Cubic RbReF6 from first principles

RbReF6 was modelled from NaReF6 (Fm-3m; itself a constructed crystal) by replacing Na by Rb.

We optimised the atoms and lattice with plane-wave PBEsol in VASP, keeping the symmetry. We then ran PBEsol+SOC (VASP) on the result. For comparison we relaxed it with the machine-learned potential SevenNet-0.

Computing times, on virtual CPUs of a shared Intel Xeon server
Method | k-points | One run
PBEsol (VASP) | 8×8×8 | 2.5 min on 4 CPUs
PBEsol+SOC (VASP) | 8×8×8 | 6.2 min on 16 CPUs
r2SCAN (VASP) | 8×8×8 | 3.3 min on 16 CPUs
SCAN+rVV10 (VASP) | 8×8×8 | 4.1 min on 16 CPUs
SevenNet-0 | n/a | under 1 s on 1 CPU
One run is the wall time to compute the 8-atom cell from scratch, at fixed geometry with those k-points, plus any analysis of its bands, orbitals and charges, which differs between methods.

The density of states is a broadened average over interpolated bands, and can be 20% or more from the value at the Fermi level itself. The spins were started parallel, and another order may lie lower. A review of the runs doubts the density of states, as the average over energy may be far from the value at the Fermi level itself, and can even change the other way.

The crystal is cubic (Fm-3m). Its primitive cell in extended XYZ format, in Å:
8
Lattice="0 4.6715 4.6715 4.6715 0 4.6715 4.6715 4.6715 0" pbc="T T T"
F 2.767 4.671 4.671
F 6.576 4.671 4.671
F 4.671 2.767 4.671
F 4.671 6.576 4.671
F 4.671 4.671 2.767
F 4.671 4.671 6.576
Rb 0 0 0
Re 4.671 4.671 4.671

Band gap (eV): PBEsol gives 0.00, PBEsol+SOC gives 0.12
Formation energy (eV/atom): PBEsol gives −2.354, SevenNet-0 gives −2.372
Spin moment per atom (μB): PBEsol gives 0.25, PBEsol+SOC gives 0.23
Volume per atom (Å³): PBEsol gives 25.49, SevenNet-0 gives 26.36
Bulk modulus (GPa): PBEsol gives 14, SevenNet-0 gives 13
Density of states at E_F (states/eV per atom): PBEsol gives 1.03
Shear modulus (GPa): PBEsol gives 4, SevenNet-0 gives 3
Highest phonon at Γ (cm⁻¹): SevenNet-0 gives 609

It has no band gap in PBEsol, and the states at the Fermi level are mainly Re d and F p. The hybrid HSE06 in the program VASP has no result, as it failed a test of convergence.

A sample of this composition has been made, with a cell that fits R-3 (quoted by Mazej et al., 2007).

At 0 K, PBEsol in the program GPAW finds a vibration that is very soft or unstable.